Relaxed structures from a DFT study of S on O's site in PbTiO3 (P4mm)

They can include metastable forms and reference structures, such as a clean host or a free molecule. Learned potentials proposed many of the starting structures, and made any amorphous part.

A periodic cell (O35Pb12STi12, charge +6), relaxed in HSE06:
60
Lattice="7.6846 -3.8423 4.4826 3.8423 7.6846 -4.4826 -3.8423 7.6846 4.4826" pbc="T T T"
O 3.829 5.755 -2.758
Ti 5.716 5.795 -2.412
O 5.837 5.807 -0.65
O 1.907 9.61 -0.615
O 1.925 5.871 -0.53
O 1.852 1.938 -0.443
Pb 3.85 4.046 -0.028
Pb 7.607 7.092 0.013
Pb 11.383 3.729 0.07
Pb 7.748 3.768 0.114
Pb 3.72 7.731 0.092
Pb 0 7.794 0.126
Pb 3.737 11.511 0.129
Pb -0.02 11.515 0.159
Ti 1.877 1.934 1.419
O 5.696 0.003 1.641
O 3.798 1.943 1.555
Ti 5.684 1.956 1.646
O 1.915 3.87 1.612
O 5.704 3.87 1.631
O 3.837 5.829 1.628
O 5.844 7.74 1.59
O 1.917 0.028 1.657
O 7.645 1.932 1.733
O -0.009 1.977 1.665
O 9.611 3.841 1.699
O 7.66 5.706 1.66
O -0.031 5.797 1.704
O 1.888 7.748 1.686
O 1.903 11.484 1.721
O -0.042 9.599 1.827
O 3.812 9.604 1.813
Ti 1.912 5.771 2.042
Ti 5.709 5.798 2.099
Ti 5.632 9.611 2.136
Ti 9.582 1.946 2.224
Ti -1.826 5.781 2.174
Ti 9.635 5.781 2.152
Ti -1.906 9.612 2.229
Ti 1.872 9.621 2.27
O 5.629 -1.885 3.845
O 5.411 1.955 3.777
O 1.989 5.763 3.806
O 5.664 5.784 3.846
O 5.833 9.596 3.848
O -1.96 5.696 3.89
O 1.909 9.615 4.067
S 3.958 1.929 4.18
Pb 7.525 0.072 4.533
Pb 3.778 4.48 4.488
Pb 0.042 7.521 4.476
Pb 3.94 7.79 4.629
O 3.915 1.953 5.715
O 5.688 0.038 6.119
O 1.979 3.815 6.1
O -0.019 5.729 6.091
O 5.684 3.889 6.237
O 3.82 5.843 6.184
O 5.747 7.676 6.284
Ti 1.855 5.771 6.58

A periodic cell (O35Pb12STi12, charge +5, net moment 1 μB), relaxed in HSE06:
60
Lattice="7.6846 -3.8423 4.4826 3.8423 7.6846 -4.4826 -3.8423 7.6846 4.4826" pbc="T T T"
O 3.818 5.753 -2.754
Ti 5.691 5.768 -2.386
O 5.73 5.769 -0.629
O 1.877 9.625 -0.622
O 1.934 5.867 -0.507
O 1.843 1.918 -0.423
Pb 7.688 7.04 -0.218
Pb 3.856 4.038 0.014
Pb 11.362 3.722 0.072
Pb 3.716 7.735 0.1
Pb -0.014 7.821 0.11
Pb 3.721 11.524 0.136
Pb 7.722 3.744 0.156
Pb -0.046 11.506 0.163
Ti 1.848 1.917 1.439
O 5.823 7.768 1.539
O 3.793 1.945 1.614
O 1.894 3.859 1.628
O 5.712 3.87 1.641
O 7.684 5.718 1.63
O -0.042 5.8 1.63
O 1.919 0.022 1.703
O 5.717 0.001 1.667
O -0.011 1.949 1.676
Ti 5.643 1.951 1.739
O 9.61 3.829 1.705
O 3.827 5.827 1.67
O 1.866 7.758 1.676
O 1.901 11.49 1.735
O 7.646 1.935 1.759
O -0.045 9.628 1.816
O 3.793 9.602 1.813
Ti 1.875 5.792 2.013
Ti 5.781 5.883 2.035
Ti 9.61 5.801 2.144
Ti 5.619 9.61 2.131
Ti 9.586 1.94 2.242
Ti -1.826 5.775 2.16
Ti 1.855 9.623 2.287
O 5.792 -2.019 3.809
O 5.377 1.972 3.82
O 1.865 5.787 3.776
O 5.811 5.889 3.778
O 5.817 9.594 3.845
O -1.907 5.693 3.878
O 1.891 9.61 4.076
Pb 3.838 4.591 4.244
S 3.896 1.969 4.257
Pb 7.528 0.065 4.523
Pb 0.051 7.5 4.521
Pb 3.92 7.818 4.681
O 3.913 1.966 5.801
O 5.736 0.028 6.124
O 1.962 3.793 6.062
O -0.012 5.727 6.154
O 3.856 5.827 6.169
O 5.74 3.901 6.265
O 5.741 7.69 6.29
Ti 1.932 5.675 6.554
Ti 5.76 5.736 6.726

A periodic cell (O35Pb12STi12, charge +4), relaxed in HSE06:
60
Lattice="7.6846 -3.8423 4.4826 3.8423 7.6846 -4.4826 -3.8423 7.6846 4.4826" pbc="T T T"
O 3.845 5.75 -2.804
Ti 5.782 5.813 -2.427
O 5.922 5.898 -0.69
O 1.97 5.787 -0.588
O 1.917 9.581 -0.63
O 2.003 1.985 -0.445
Pb 3.865 4.037 0.009
Pb 7.636 3.821 0.051
Pb -0.012 7.721 0.183
Pb 3.754 7.697 0.16
Pb 0.019 11.47 0.155
Pb 3.806 11.512 0.169
Pb 7.65 7.44 0.363
Ti 1.674 1.899 1.421
O 1.851 -0.006 1.466
O 5.73 0.035 1.642
O -0.096 1.96 1.614
O 7.72 1.911 1.716
O 1.972 3.791 1.657
O 5.698 3.831 1.669
O 9.593 3.839 1.666
O -0.044 5.715 1.689
O 7.623 5.726 1.683
O 3.834 5.796 1.653
O 1.893 7.68 1.706
O 5.824 7.689 1.651
O 3.868 9.567 1.735
O 1.956 11.523 1.702
O -0.021 9.619 1.781
O 3.774 1.81 2.014
Ti 5.903 1.948 2.123
Ti 1.883 5.712 2.109
Ti 9.567 5.685 2.143
Ti 9.638 1.922 2.163
Ti 5.671 5.728 2.189
Ti 1.922 9.601 2.206
Ti 5.747 9.625 2.248
Ti -1.908 9.66 2.243
S 3.044 1.707 3.414
O 5.873 1.929 3.849
O 1.892 5.755 3.835
O 5.414 -1.697 3.89
O -1.937 5.69 3.868
O 5.701 5.765 3.906
O 1.909 9.615 3.931
O 5.758 9.568 3.975
Pb 0.108 7.524 4.407
Pb 7.494 0.194 4.462
Pb 7.549 11.306 4.466
Pb 3.856 7.678 4.631
Pb 3.876 4.047 4.775
O -0.007 5.788 6.026
O 5.614 -0.008 6.066
O 3.795 1.954 6.241
O 1.885 3.87 6.296
O 5.752 3.89 6.284
O 5.769 7.667 6.253
O 3.823 5.824 6.369
Ti 5.704 1.946 6.636
Ti 1.841 5.833 6.651

A periodic cell (O35Pb12STi12, charge +3, net moment 1 μB), relaxed in HSE06:
60
Lattice="7.6846 -3.8423 4.4826 3.8423 7.6846 -4.4826 -3.8423 7.6846 4.4826" pbc="T T T"
O 3.84 5.753 -2.858
Ti 5.76 5.8 -2.448
O 5.763 5.796 -0.717
O 2.013 5.825 -0.607
O 1.954 9.56 -0.62
O 2.045 1.968 -0.513
Pb 3.917 4.048 -0.024
Pb 7.613 3.822 0.125
Pb 0.017 11.485 0.125
Pb 3.812 11.511 0.145
Pb 0.008 7.721 0.163
Pb 3.793 7.687 0.156
Pb 7.712 7.483 0.259
Ti 1.657 1.906 1.345
O 1.9 0.02 1.474
O -0.092 1.908 1.549
O 1.89 3.838 1.506
O 3.842 5.777 1.641
O 5.677 0.05 1.71
O 5.675 3.81 1.708
O 9.595 3.823 1.651
O -0.02 5.769 1.658
O 1.923 7.683 1.681
O -0.005 9.619 1.716
O 3.876 9.596 1.719
O 1.939 11.521 1.652
O 7.677 1.91 1.786
O 7.629 5.694 1.766
O 5.781 7.678 1.75
Ti 9.628 1.935 2.148
Ti 1.904 5.716 2.084
Ti 9.551 5.715 2.15
O 3.677 1.933 2.155
Ti 5.839 1.944 2.214
Ti 5.704 5.76 2.222
Ti 1.941 9.606 2.165
Ti -1.873 9.656 2.187
Ti 5.756 9.583 2.253
S 2.715 1.951 3.425
O 1.909 5.727 3.816
O 5.622 -1.92 3.894
O 5.791 1.94 3.938
O -1.852 5.704 3.895
O 5.683 5.766 3.947
O 1.906 9.616 3.887
O 5.709 9.595 3.986
Pb 0.105 7.493 4.436
Pb 7.496 11.339 4.447
Pb 7.51 0.198 4.497
Pb 3.82 7.696 4.659
Pb 3.924 4.037 4.802
O 0.005 5.75 6.074
O 5.737 -0.026 6.176
O 1.938 3.835 6.236
O 5.773 7.681 6.226
O 3.832 1.934 6.32
O 5.761 3.891 6.272
O 3.838 5.826 6.299
Ti 5.727 1.909 6.656
Ti 1.873 5.77 6.664

A periodic cell (O35Pb12STi12, charge +2), relaxed in HSE06:
60
Lattice="7.6846 -3.8423 4.4826 3.8423 7.6846 -4.4826 -3.8423 7.6846 4.4826" pbc="T T T"
O 3.855 5.729 -2.831
Ti 5.714 5.837 -2.381
O 1.93 5.816 -0.652
O 5.747 5.85 -0.663
O 2.143 9.814 -0.704
O 1.962 1.923 -0.501
Pb 11.404 3.777 0.063
Pb 3.926 3.983 0.052
Pb 0.01 11.462 0.13
Pb 7.663 3.876 0.16
Pb -0.028 7.684 0.161
Pb 3.766 7.679 0.18
Pb 7.62 7.684 0.198
Pb 3.782 11.507 0.398
O -0.03 1.93 1.422
O 1.888 3.866 1.446
Ti 1.914 1.967 1.526
O 1.928 -0.007 1.56
O 3.8 1.952 1.616
O -0.018 5.749 1.553
O 5.709 -0.027 1.695
O 7.66 1.902 1.706
O 5.757 3.879 1.683
O 9.616 3.862 1.669
O 7.675 5.812 1.717
O 0.005 9.64 1.742
O 1.98 11.51 1.654
O 3.819 5.733 1.762
O 1.869 7.669 1.8
O 5.717 7.688 1.788
O 3.795 9.611 1.845
Ti 9.582 1.929 2.117
Ti 5.705 1.955 2.092
Ti 1.887 5.69 2.114
Ti 9.658 5.813 2.058
Ti 5.748 5.773 2.228
Ti -1.9 9.598 2.22
Ti 1.9 9.546 2.266
Ti 5.764 9.58 2.274
O 5.694 1.981 3.817
O 1.718 5.521 3.828
O 5.655 -1.867 3.924
S 1.621 2.216 3.906
O -1.6 5.419 3.869
O 5.771 5.734 3.95
O 1.889 9.609 3.98
O 5.732 9.554 4.006
Pb 7.582 0.121 4.412
Pb 0.107 7.561 4.522
Pb 3.886 3.858 4.691
Pb 3.874 7.692 4.681
O 5.751 0.029 6.017
O -0.001 5.673 6.083
O 5.744 7.654 6.223
O 3.856 1.921 6.338
O 5.821 3.832 6.302
O 3.848 5.746 6.305
O 1.871 3.841 6.363
Ti 5.813 1.853 6.645
Ti 1.936 5.766 6.698

A periodic cell (O35Pb12STi12), relaxed in HSE06:
60
Lattice="7.6846 -3.8423 4.4826 3.8423 7.6846 -4.4826 -3.8423 7.6846 4.4826" pbc="T T T"
O 3.83 5.771 -2.824
Ti 5.764 5.79 -2.398
O 5.763 5.869 -0.674
O 2.007 9.586 -0.652
O 1.907 5.808 -0.642
O 1.931 1.939 -0.531
Pb 11.443 3.77 0.036
Pb 3.914 3.936 0.05
Pb 7.675 3.855 0.132
Pb 3.807 7.671 0.134
Pb 7.69 7.651 0.13
Pb 3.804 11.533 0.134
Pb -0.008 7.698 0.178
Pb -0.006 11.499 0.166
O 1.917 -0.003 1.504
O -0.014 1.917 1.512
O 3.847 1.928 1.504
O 1.906 3.86 1.499
Ti 1.91 1.919 1.647
O 9.606 3.84 1.643
O 5.753 -0.009 1.658
O 7.671 1.915 1.673
O 5.756 3.859 1.65
O 3.845 5.731 1.708
O 7.688 5.739 1.73
O -0.017 5.753 1.662
O 1.887 7.674 1.736
O -0.007 9.605 1.724
O 1.895 11.528 1.742
O 5.761 7.662 1.782
O 3.823 9.592 1.776
Ti 5.732 1.932 2.071
Ti 9.592 1.932 2.122
Ti 1.923 5.733 2.108
Ti 9.618 5.765 2.106
Ti 5.771 5.774 2.194
Ti 1.937 9.603 2.197
Ti 5.753 9.59 2.201
O 5.68 1.936 3.797
O 1.915 5.654 3.832
O 5.723 -1.9 3.9
S 1.93 1.929 3.92
O -1.902 5.716 3.917
O 5.777 5.743 3.917
O 1.944 9.602 3.916
O 5.748 9.579 3.936
Pb 7.595 0.093 4.531
Pb 0.089 7.602 4.532
Pb 3.872 3.865 4.646
Pb 3.86 7.67 4.642
O 5.787 0.005 6.184
O 0.004 5.79 6.173
O 3.854 5.782 6.249
O 5.766 7.673 6.197
O 3.857 1.92 6.276
O 1.918 3.851 6.283
O 5.786 3.851 6.256
Ti 5.746 1.908 6.68
Ti 1.912 5.748 6.663
Ti 5.764 5.76 6.688

A periodic cell (O35Pb12STi12, charge +1, net moment 1 μB), relaxed in HSE06:
60
Lattice="7.6846 -3.8423 4.4826 3.8423 7.6846 -4.4826 -3.8423 7.6846 4.4826" pbc="T T T"
O 3.839 5.761 -2.831
Ti 5.756 5.804 -2.422
O 1.911 5.803 -0.651
O 5.787 5.865 -0.697
O 2.018 9.616 -0.679
O 1.939 1.945 -0.522
Pb 11.422 3.749 0.042
Pb 3.933 3.962 0.038
Pb 7.659 3.861 0.123
Pb 3.777 7.657 0.143
Pb 0.005 11.482 0.149
Pb -0.011 7.691 0.171
Pb 7.658 7.659 0.22
Pb 3.823 11.509 0.231
O 1.926 -0.003 1.5
O -0.014 1.93 1.497
Ti 1.92 1.93 1.526
O 3.838 1.929 1.509
O 1.911 3.849 1.505
O 5.742 -0.016 1.648
O 9.6 3.847 1.64
O -0.022 5.74 1.646
O 7.665 1.906 1.681
O 5.758 3.863 1.657
O 3.841 5.734 1.712
O 7.675 5.778 1.688
O 1.88 7.666 1.742
O -0.007 9.611 1.725
O 1.934 11.516 1.69
O 5.753 7.667 1.798
O 3.823 9.581 1.786
Ti 5.719 1.933 2.071
Ti 9.581 1.923 2.112
Ti 1.915 5.715 2.113
Ti 9.634 5.76 2.082
Ti 5.754 5.769 2.205
Ti 1.93 9.586 2.201
Ti 5.754 9.589 2.238
O 5.667 1.927 3.797
O 1.891 5.633 3.834
O 5.658 -1.841 3.9
S 1.913 1.933 3.902
O -1.845 5.655 3.912
O 5.774 5.73 3.929
O 1.936 9.612 3.919
O 5.739 9.573 3.972
Pb 7.569 0.117 4.492
Pb 0.11 7.579 4.503
Pb 3.859 7.675 4.644
Pb 3.892 3.879 4.666
O 5.74 0.014 6.11
O 0.01 5.746 6.105
O 5.763 7.664 6.201
O 3.847 1.923 6.306
O 1.906 3.844 6.316
O 5.791 3.848 6.269
O 3.852 5.773 6.271
Ti 5.761 1.904 6.678
Ti 1.911 5.763 6.666
Ti 5.768 5.766 6.683

A periodic cell (O35Pb12STi12, charge +6), relaxed in DD-RSH-CAM:
60
Lattice="7.6846 -3.8423 4.4826 3.8423 7.6846 -4.4826 -3.8423 7.6846 4.4826" pbc="T T T"
O 3.828 5.758 -2.762
Ti 5.721 5.809 -2.42
O 5.861 5.843 -0.67
O 1.922 9.604 -0.639
O 1.929 5.883 -0.546
O 1.857 1.941 -0.444
Pb 3.855 4.06 -0.021
Pb 7.599 7.1 0.029
Pb 11.376 3.718 0.076
Pb 7.745 3.766 0.129
Pb 3.707 7.734 0.112
Pb 0.009 7.804 0.151
Pb -0.017 11.516 0.177
Pb 3.721 11.507 0.155
Ti 1.883 1.932 1.392
O 3.795 1.942 1.535
O 1.919 0.03 1.621
O 5.697 0.004 1.627
O 0.002 1.97 1.634
Ti 5.67 1.954 1.639
O 1.918 3.864 1.58
O 5.705 3.866 1.617
O 3.834 5.827 1.617
O 5.835 7.737 1.606
O 7.637 1.933 1.723
O 9.606 3.841 1.688
O 7.658 5.718 1.656
O -0.021 5.795 1.707
O 1.887 7.748 1.698
O 1.9 11.489 1.733
O -0.035 9.608 1.844
O 3.803 9.606 1.835
Ti 1.916 5.758 2.044
Ti 5.701 5.788 2.1
Ti 9.648 5.781 2.141
Ti 5.62 9.608 2.145
Ti 9.577 1.951 2.218
Ti -1.816 5.776 2.171
Ti -1.901 9.608 2.24
Ti 1.877 9.623 2.29
O 5.592 -1.856 3.836
O 5.387 1.95 3.753
O 2.008 5.733 3.792
O 5.638 5.762 3.831
O 5.833 9.593 3.843
O -1.952 5.688 3.877
O 1.908 9.615 4.079
S 3.955 1.918 4.187
Pb 7.521 0.072 4.547
Pb 3.778 4.483 4.507
Pb 0.049 7.51 4.482
Pb 3.944 7.788 4.651
O 3.941 1.956 5.709
O 5.706 0.035 6.12
O 1.965 3.818 6.123
O -0.02 5.733 6.084
O 3.818 5.833 6.195
O 5.708 3.895 6.256
O 5.744 7.674 6.292
Ti 1.847 5.778 6.583

A periodic cell (O35Pb12STi12, charge +5, net moment 1 μB), relaxed in DD-RSH-CAM:
60
Lattice="7.6846 -3.8423 4.4826 3.8423 7.6846 -4.4826 -3.8423 7.6846 4.4826" pbc="T T T"
O 3.816 5.757 -2.757
Ti 5.692 5.774 -2.391
O 5.74 5.79 -0.647
O 1.887 9.623 -0.642
O 1.939 5.879 -0.519
O 1.849 1.917 -0.425
Pb 7.682 7.043 -0.197
Pb 3.861 4.049 0.015
Pb 11.353 3.718 0.078
Pb 3.71 7.74 0.124
Pb -0.005 7.827 0.135
Pb 7.721 3.749 0.173
Pb -0.048 11.505 0.181
Pb 3.711 11.52 0.159
Ti 1.854 1.914 1.422
O -0.01 1.945 1.647
O 3.792 1.942 1.59
O 1.895 3.857 1.599
O 5.711 3.868 1.626
O 7.681 5.726 1.632
O -0.035 5.798 1.634
O 5.811 7.767 1.563
O 1.918 0.018 1.673
O 5.716 0 1.652
Ti 5.637 1.948 1.729
O 7.646 1.934 1.746
O 9.607 3.828 1.701
O 3.828 5.822 1.659
O 1.868 7.759 1.683
O 1.897 11.492 1.74
O -0.043 9.632 1.827
O 3.783 9.605 1.831
Ti 1.877 5.785 2.006
Ti 5.778 5.88 2.041
Ti 9.615 5.801 2.138
Ti 5.608 9.61 2.14
Ti 9.59 1.943 2.243
Ti -1.817 5.775 2.159
Ti -1.923 9.577 2.254
Ti 1.856 9.625 2.3
O 5.769 -2.003 3.806
O 5.358 1.97 3.791
O 1.877 5.766 3.755
O 5.799 5.873 3.769
O 5.816 9.592 3.839
O -1.905 5.684 3.864
O 1.894 9.608 4.079
S 3.897 1.974 4.251
Pb 3.838 4.599 4.267
Pb 7.528 0.064 4.54
Pb 0.056 7.484 4.519
Pb 3.924 7.814 4.7
O 3.931 1.968 5.785
O 5.752 0.027 6.13
O 1.952 3.795 6.088
O -0.013 5.731 6.147
O 3.854 5.818 6.186
O 5.755 3.905 6.278
O 5.74 7.688 6.296
Ti 1.926 5.677 6.564

A periodic cell (O35Pb12STi12, charge +4), relaxed in DD-RSH-CAM:
60
Lattice="7.6846 -3.8423 4.4826 3.8423 7.6846 -4.4826 -3.8423 7.6846 4.4826" pbc="T T T"
O 3.844 5.747 -2.805
Ti 5.781 5.822 -2.424
O 5.933 5.912 -0.702
O 1.915 9.581 -0.654
O 1.977 5.786 -0.598
O 1.991 1.977 -0.429
Pb 3.855 4.045 0.02
Pb 7.636 3.82 0.065
Pb -0.021 7.736 0.197
Pb 3.75 7.71 0.173
Pb 0.016 11.459 0.179
Pb 3.802 11.507 0.188
Pb 7.638 7.446 0.367
Ti 1.665 1.896 1.418
O 1.849 -0.005 1.464
O 5.738 0.03 1.638
O -0.094 1.955 1.604
O 1.967 3.785 1.635
O 3.833 5.793 1.647
O 5.831 7.691 1.645
O 7.726 1.904 1.707
O 5.71 3.83 1.667
O 9.59 3.834 1.667
O -0.049 5.721 1.677
O 7.627 5.741 1.666
O 1.896 7.678 1.7
O 1.958 11.523 1.706
O -0.022 9.616 1.797
O 3.868 9.567 1.751
O 3.781 1.807 2.009
Ti 5.912 1.947 2.109
Ti 1.877 5.706 2.106
Ti 9.575 5.683 2.13
Ti 9.636 1.92 2.162
Ti 5.676 5.723 2.181
Ti 1.922 9.6 2.213
Ti 5.751 9.629 2.245
Ti -1.909 9.656 2.266
S 3.064 1.698 3.409
O 5.878 1.92 3.822
O 1.874 5.753 3.817
O 5.389 -1.666 3.883
O -1.932 5.689 3.857
O 5.702 5.759 3.884
O 1.927 9.606 3.927
O 5.763 9.566 3.962
Pb 0.12 7.509 4.413
Pb 7.476 0.208 4.471
Pb 7.55 11.289 4.486
Pb 3.87 7.668 4.646
Pb 3.876 4.054 4.796
O -0.006 5.789 6.028
O 5.597 -0.001 6.051
O 3.795 1.959 6.237
O 1.884 3.879 6.311
O 5.748 3.894 6.292
O 5.77 7.66 6.268
O 3.827 5.823 6.384
Ti 5.7 1.947 6.636
Ti 1.838 5.841 6.66

A periodic cell (O35Pb12STi12, charge +3, net moment 1 μB), relaxed in DD-RSH-CAM:
60
Lattice="7.6846 -3.8423 4.4826 3.8423 7.6846 -4.4826 -3.8423 7.6846 4.4826" pbc="T T T"
O 3.834 5.747 -2.86
Ti 5.752 5.798 -2.45
O 5.749 5.787 -0.733
O 2.02 5.822 -0.62
O 1.948 9.561 -0.634
O 2.018 1.964 -0.507
Pb 3.908 4.056 0
Pb 7.618 3.821 0.134
Pb 0.015 11.477 0.146
Pb 0.006 7.726 0.18
Pb 3.785 7.684 0.173
Pb 3.81 11.517 0.167
Pb 7.711 7.495 0.273
Ti 1.647 1.904 1.346
O 1.888 0.012 1.479
O 1.88 3.845 1.508
O -0.103 1.909 1.551
O 3.842 5.769 1.643
O 1.938 11.517 1.647
O 5.693 0.046 1.712
O 5.694 3.813 1.706
O 9.593 3.822 1.657
O -0.029 5.775 1.657
O 1.924 7.685 1.673
O -0.011 9.617 1.736
O 3.878 9.596 1.723
O 7.685 1.907 1.779
O 7.632 5.706 1.757
O 5.779 7.68 1.751
O 3.701 1.935 2.11
Ti 9.627 1.933 2.147
Ti 1.896 5.718 2.075
Ti 9.551 5.714 2.147
Ti 5.853 1.944 2.205
Ti 5.708 5.76 2.215
Ti 1.945 9.605 2.169
Ti -1.88 9.655 2.202
Ti 5.758 9.582 2.254
S 2.759 1.954 3.379
O 1.892 5.735 3.795
O 5.615 -1.913 3.887
O 5.806 1.938 3.918
O -1.851 5.706 3.888
O 5.684 5.761 3.927
O 1.928 9.613 3.876
O 5.719 9.595 3.974
Pb 7.506 0.203 4.508
Pb 0.104 7.483 4.462
Pb 7.491 11.332 4.463
Pb 3.828 7.694 4.671
Pb 3.923 4.032 4.815
O 0.005 5.756 6.08
O 5.733 -0.018 6.177
O 1.935 3.837 6.242
O 5.771 7.674 6.233
O 3.831 1.937 6.318
O 5.757 3.895 6.274
O 3.839 5.819 6.295
Ti 5.723 1.912 6.661
Ti 1.873 5.77 6.669

A periodic cell (O35Pb12STi12, charge +2), relaxed in DD-RSH-CAM:
60
Lattice="7.6846 -3.8423 4.4826 3.8423 7.6846 -4.4826 -3.8423 7.6846 4.4826" pbc="T T T"
O 3.852 5.732 -2.832
Ti 5.714 5.839 -2.393
O 1.922 5.816 -0.666
O 5.748 5.85 -0.688
O 2.144 9.816 -0.72
O 1.957 1.926 -0.495
Pb 11.396 3.778 0.079
Pb 3.928 3.988 0.067
Pb 0.003 11.458 0.148
Pb 7.664 3.877 0.175
Pb -0.036 7.682 0.184
Pb 3.764 7.678 0.193
Pb 7.623 7.68 0.214
Pb 3.781 11.506 0.409
O -0.03 1.931 1.42
O 1.89 3.867 1.443
Ti 1.914 1.967 1.511
O 1.927 -0.006 1.551
O 3.802 1.952 1.601
O -0.022 5.75 1.56
O 1.983 11.508 1.646
O 5.712 -0.031 1.693
O 7.662 1.902 1.698
O 5.759 3.88 1.681
O 9.617 3.863 1.667
O 7.675 5.814 1.712
O 3.82 5.733 1.758
O 1.869 7.67 1.797
O 5.717 7.688 1.79
O 0.001 9.639 1.758
O 3.793 9.616 1.841
Ti 9.582 1.93 2.117
Ti 5.705 1.954 2.083
Ti 1.885 5.688 2.112
Ti 9.66 5.816 2.057
Ti 5.748 5.774 2.226
Ti -1.902 9.597 2.233
Ti 1.902 9.544 2.266
Ti 5.764 9.58 2.271
O 5.697 1.978 3.794
O 1.714 5.523 3.812
O 5.656 -1.867 3.912
S 1.616 2.222 3.901
O -1.594 5.411 3.866
O 5.774 5.733 3.935
O 1.896 9.606 3.968
O 5.731 9.555 3.993
Pb 7.576 0.126 4.427
Pb 0.115 7.56 4.535
Pb 3.892 3.856 4.71
Pb 3.88 7.693 4.696
O 5.751 0.031 6.023
O 0.001 5.669 6.079
O 5.744 7.65 6.228
O 3.857 1.919 6.341
O 5.821 3.832 6.311
O 3.852 5.744 6.314
O 1.868 3.843 6.358
Ti 5.813 1.849 6.657
Ti 1.938 5.764 6.698

A periodic cell (O35Pb12STi12), relaxed in DD-RSH-CAM:
60
Lattice="7.6846 -3.8423 4.4826 3.8423 7.6846 -4.4826 -3.8423 7.6846 4.4826" pbc="T T T"
O 3.828 5.771 -2.827
Ti 5.763 5.791 -2.405
O 1.905 5.807 -0.658
O 5.76 5.87 -0.694
O 2.008 9.585 -0.672
O 1.93 1.939 -0.528
Pb 11.441 3.768 0.05
Pb 3.916 3.938 0.065
Pb 7.675 3.855 0.147
Pb 3.806 7.673 0.148
Pb 7.69 7.65 0.145
Pb 3.803 11.533 0.148
Pb -0.01 7.701 0.198
Pb -0.008 11.496 0.184
O 1.917 -0.001 1.5
O -0.011 1.918 1.508
O 3.846 1.928 1.499
O 1.908 3.86 1.495
Ti 1.911 1.92 1.634
O 9.606 3.839 1.641
O 5.754 -0.011 1.657
O 7.672 1.915 1.668
O 5.756 3.86 1.65
O 3.846 5.732 1.706
O 7.689 5.74 1.727
O -0.018 5.753 1.664
O 1.887 7.674 1.734
O -0.009 9.605 1.736
O 1.895 11.527 1.739
O 5.762 7.661 1.78
O 3.821 9.592 1.776
Ti 5.732 1.932 2.066
Ti 9.591 1.932 2.119
Ti 1.922 5.732 2.105
Ti 9.62 5.765 2.101
Ti 5.772 5.775 2.191
Ti 1.938 9.602 2.2
Ti 5.753 9.591 2.195
O 5.681 1.935 3.777
O 1.913 5.654 3.815
O 5.723 -1.901 3.889
S 1.931 1.929 3.912
O -1.903 5.715 3.908
O 5.779 5.743 3.902
O 1.944 9.601 3.906
O 5.749 9.579 3.919
Pb 7.592 0.096 4.547
Pb 0.091 7.599 4.546
Pb 3.874 3.867 4.663
Pb 3.863 7.668 4.659
O 5.787 0.006 6.184
O 0.005 5.79 6.172
O 5.765 7.671 6.203
O 3.86 1.921 6.276
O 1.919 3.853 6.281
O 5.786 3.854 6.265
O 3.856 5.782 6.257
Ti 5.745 1.908 6.683
Ti 1.912 5.746 6.665
Ti 5.763 5.76 6.7

A periodic cell (O35Pb12STi12, charge +1, net moment 1 μB), relaxed in DD-RSH-CAM:
60
Lattice="7.6846 -3.8423 4.4826 3.8423 7.6846 -4.4826 -3.8423 7.6846 4.4826" pbc="T T T"
O 3.837 5.76 -2.835
Ti 5.755 5.806 -2.429
O 1.908 5.805 -0.667
O 5.785 5.864 -0.718
O 2.02 9.615 -0.699
O 1.938 1.945 -0.516
Pb 11.42 3.746 0.057
Pb 7.657 3.861 0.136
Pb 3.935 3.964 0.053
Pb -0.016 7.696 0.191
Pb 3.776 7.659 0.155
Pb 7.659 7.657 0.238
Pb 0.002 11.477 0.167
Pb 3.822 11.509 0.249
O 1.927 -0.001 1.492
O -0.012 1.93 1.49
Ti 1.921 1.931 1.514
O 3.837 1.93 1.5
O 1.912 3.848 1.498
O 5.743 -0.018 1.647
O 9.6 3.847 1.636
O -0.024 5.743 1.647
O 7.665 1.906 1.674
O 5.759 3.864 1.655
O 3.841 5.736 1.709
O 7.676 5.781 1.683
O 1.881 7.667 1.739
O -0.009 9.611 1.739
O 1.936 11.515 1.687
O 5.755 7.665 1.797
O 3.821 9.583 1.788
Ti 5.718 1.932 2.066
Ti 9.581 1.924 2.109
Ti 1.914 5.712 2.109
Ti 9.637 5.761 2.076
Ti 5.754 5.769 2.203
Ti 1.931 9.586 2.205
Ti 5.754 9.589 2.233
O 5.669 1.924 3.778
O 1.888 5.633 3.817
O 5.657 -1.84 3.89
S 1.914 1.935 3.897
O -1.845 5.653 3.904
O 5.775 5.729 3.913
O 1.938 9.61 3.909
O 5.742 9.574 3.957
Pb 7.565 0.122 4.507
Pb 0.114 7.576 4.517
Pb 3.896 3.883 4.681
Pb 3.862 7.673 4.662
O 5.739 0.016 6.11
O 0.011 5.744 6.104
O 5.762 7.661 6.208
O 3.85 1.922 6.306
O 1.906 3.846 6.314
O 5.789 3.85 6.278
O 3.853 5.773 6.281
Ti 5.76 1.904 6.683
Ti 1.91 5.763 6.669
Ti 5.767 5.766 6.698
